Computed properties of MnCo6 (Cmcm)

This crystal was built from RuCo6 (Cmcm; itself made from RuAl6 by substitution) by replacing Ru by Mn.

How was it computed?
Structure relaxed by PBEsol in the program VASP. Relaxed separately: the machine-learned potential PET-OMat-S.

Computing times, on virtual CPUs of a shared server
Method | k-points | One run
PBEsol (VASP) | 7×7×4 | 3.6 min on 12 CPUs
PET-OMat-S | n/a | under 1 s on 1 CPU
One run is the wall time to compute the 14-atom cell from scratch, at fixed geometry with those k-points, plus any analysis of its bands, orbitals and charges, which differs between methods.

A machine-learned potential finds that this structure, once disturbed, distorts and gains at least 105 meV per atom. The formation energy's elemental references include antiferromagnetic fcc Mn. The spins were started parallel, and another order may lie lower.

What does the calculation predict?
Formation energy (eV/atom): PET-OMat-S gives 0.231
Volume per atom (Å³): PET-OMat-S gives 11.29

What is known of its stability?
At 0 K, PET-OMat-S finds a vibration that is very soft or unstable. In PBEsol it is unstable against its elements.

Where are the atoms?
Orthorhombic, Cmcm (No. 63), with a = 6.729 Å, b = 5.653 Å, c = 7.791 Å
Co 8e (0.310, 0, 0), 8f (0, 0.157, 0.099), 8g (0.321, 0.324, 1/4)
Mn 4c (0, 0.494, 1/4)